Relaxed structures: In3GaB2As6

In In3GaB2As6, every As atom was replaced by P or Sb. Each began in the structure of In3GaB2As6, and the atoms and the lattice relaxed within its symmetry.

In3GaB2As6 (P3m1), relaxed in r2SCAN-L (VASP):
{"group": "P3m1", "cell": {"a": 3.974, "c": 19.893}, "sites": [["As", "1a", 0, 0, 0.1722], ["As", "1a", 0, 0, 0.7376], ["As", "1b", "1/3", "2/3", 0.3622], ["As", "1b", "1/3", "2/3", 0.9025], ["As", "1c", "2/3", "1/3", 0.0381], ["As", "1c", "2/3", "1/3", 0.5502], ["B", "1b", "1/3", "2/3", 0.0067], ["B", "1c", "2/3", "1/3", 0.1416], ["Ga", "1a", 0, 0, 0.8598], ["In", "1a", 0, 0, 0.3047], ["In", "1b", "1/3", "2/3", 0.4931], ["In", "1c", "2/3", "1/3", 0.6814]]}

In3GaB2P6 (P3m1), relaxed in PBEsol (our DFT code):
{"group": "P3m1", "cell": {"a": 3.778, "c": 19.043}, "sites": [["B", "1b", "1/3", "2/3", 0.0074], ["B", "1c", "2/3", "1/3", 0.1404], ["Ga", "1a", 0, 0, 0.8614], ["In", "1a", 0, 0, 0.3027], ["In", "1b", "1/3", "2/3", 0.4921], ["In", "1c", "2/3", "1/3", 0.6815], ["P", "1a", 0, 0, 0.17], ["P", "1a", 0, 0, 0.7395], ["P", "1b", "1/3", "2/3", 0.3613], ["P", "1b", "1/3", "2/3", 0.9048], ["P", "1c", "2/3", "1/3", 0.0383], ["P", "1c", "2/3", "1/3", 0.5506]]}

In3GaB2P6 (P3m1), relaxed in r2SCAN-L (VASP):
{"group": "P3m1", "cell": {"a": 3.808, "c": 19.109}, "sites": [["B", "1b", "1/3", "2/3", 0.0065], ["B", "1c", "2/3", "1/3", 0.1395], ["Ga", "1a", 0, 0, 0.8618], ["In", "1a", 0, 0, 0.3031], ["In", "1b", "1/3", "2/3", 0.4926], ["In", "1c", "2/3", "1/3", 0.6821], ["P", "1a", 0, 0, 0.1702], ["P", "1a", 0, 0, 0.7397], ["P", "1b", "1/3", "2/3", 0.3613], ["P", "1b", "1/3", "2/3", 0.9044], ["P", "1c", "2/3", "1/3", 0.0381], ["P", "1c", "2/3", "1/3", 0.5507]]}

In3GaB2Sb6 (P3m1), relaxed in PBEsol (our DFT code):
{"group": "P3m1", "cell": {"a": 4.243, "c": 21.292}, "sites": [["B", "1b", "1/3", "2/3", 0.0082], ["B", "1c", "2/3", "1/3", 0.1447], ["Ga", "1a", 0, 0, 0.8584], ["In", "1a", 0, 0, 0.3061], ["In", "1b", "1/3", "2/3", 0.4927], ["In", "1c", "2/3", "1/3", 0.6794], ["Sb", "1a", 0, 0, 0.1744], ["Sb", "1a", 0, 0, 0.7352], ["Sb", "1b", "1/3", "2/3", 0.3623], ["Sb", "1b", "1/3", "2/3", 0.9014], ["Sb", "1c", "2/3", "1/3", 0.0384], ["Sb", "1c", "2/3", "1/3", 0.5489]]}

In3GaB2P6 (P3m1), held on the lattice of In3GaB2As6, relaxed in r2SCAN (our DFT code):
{"group": "P3m1", "cell": {"a": 3.964, "c": 19.817}, "sites": [["B", "1b", "1/3", "2/3", 0.0044], ["B", "1c", "2/3", "1/3", 0.1382], ["Ga", "1a", 0, 0, 0.8608], ["In", "1a", 0, 0, 0.3062], ["In", "1b", "1/3", "2/3", 0.4947], ["In", "1c", "2/3", "1/3", 0.6831], ["P", "1a", 0, 0, 0.1715], ["P", "1a", 0, 0, 0.7379], ["P", "1b", "1/3", "2/3", 0.3616], ["P", "1b", "1/3", "2/3", 0.9036], ["P", "1c", "2/3", "1/3", 0.0383], ["P", "1c", "2/3", "1/3", 0.5499]]}

In3GaB2P6 (P3m1), held on the lattice of In3GaB2As6, relaxed in PBEsol (our DFT code):
{"group": "P3m1", "cell": {"a": 3.938, "c": 19.786}, "sites": [["B", "1b", "1/3", "2/3", 0.0054], ["B", "1c", "2/3", "1/3", 0.1383], ["Ga", "1a", 0, 0, 0.8614], ["In", "1a", 0, 0, 0.3051], ["In", "1b", "1/3", "2/3", 0.4941], ["In", "1c", "2/3", "1/3", 0.683], ["P", "1a", 0, 0, 0.1706], ["P", "1a", 0, 0, 0.7382], ["P", "1b", "1/3", "2/3", 0.3612], ["P", "1b", "1/3", "2/3", 0.9045], ["P", "1c", "2/3", "1/3", 0.0383], ["P", "1c", "2/3", "1/3", 0.5499]]}

In3GaB2P6 (P3m1), held on the lattice of In3GaB2As6, relaxed in r2SCAN-L (VASP):
{"group": "P3m1", "cell": {"a": 3.974, "c": 19.892}, "sites": [["B", "1b", "1/3", "2/3", 0.0046], ["B", "1c", "2/3", "1/3", 0.1373], ["Ga", "1a", 0, 0, 0.8619], ["In", "1a", 0, 0, 0.3053], ["In", "1b", "1/3", "2/3", 0.4946], ["In", "1c", "2/3", "1/3", 0.6837], ["P", "1a", 0, 0, 0.1706], ["P", "1a", 0, 0, 0.7386], ["P", "1b", "1/3", "2/3", 0.3611], ["P", "1b", "1/3", "2/3", 0.9044], ["P", "1c", "2/3", "1/3", 0.038], ["P", "1c", "2/3", "1/3", 0.55]]}
